Tetragonal La2RhZn from first principles

La2RhZn was modelled from La2PdZn (P4/mmm; itself made from CuZn by substitution) by replacing Pd by Rh.

PBE: plane-wave DFT (VASP), gave the structure
PET-OMat-S: machine-learned potential, relaxed for itself
SCAN: meta-GGA DFT (VASP), at the PBE geometry

Computing times, on virtual CPUs of a shared server
Method | k-points | One run
PBE (VASP) | 10×10×5 | 3.6 min on 1 CPU
SCAN (VASP) | 10×10×5 | 17 min on 2 CPUs
PET-OMat-S | n/a | under 1 s on 1 CPU
One run is the wall time to compute the 4-atom cell from scratch, at fixed geometry with those k-points, plus any analysis of its bands, orbitals and charges, which differs between methods.

A machine-learned potential finds that this structure, once disturbed, distorts and gains at least 70 meV per atom. The density of states is a broadened average over interpolated bands, and can be 20% or more from the value at the Fermi level itself. The Fermi velocity is from interpolated bands, which at times puts it 10 to 20% too low.

Property | PBE | PET-OMat-S | SCAN
Formation energy (eV/atom) | −0.478 | −0.481 | n/a
Volume per atom (Å³) | 24.94 | 25.03 | n/a
Density of states at E_F (states/eV per atom) | 0.89 | n/a | 0.73
Mean Fermi velocity (10⁵ m/s) | 3.8 | n/a | 4.5

It has no band gap in PBE.

At 0 K, PET-OMat-S finds almost no stiffness against one strain.

The crystal is tetragonal, P4/mmm (No. 123), with a = 3.700 Å, c = 7.288 Å. Its sites are Zn 1d (1/2, 1/2, 1/2); Rh 1c (1/2, 1/2, 0); La 2g (0, 0, 0.233).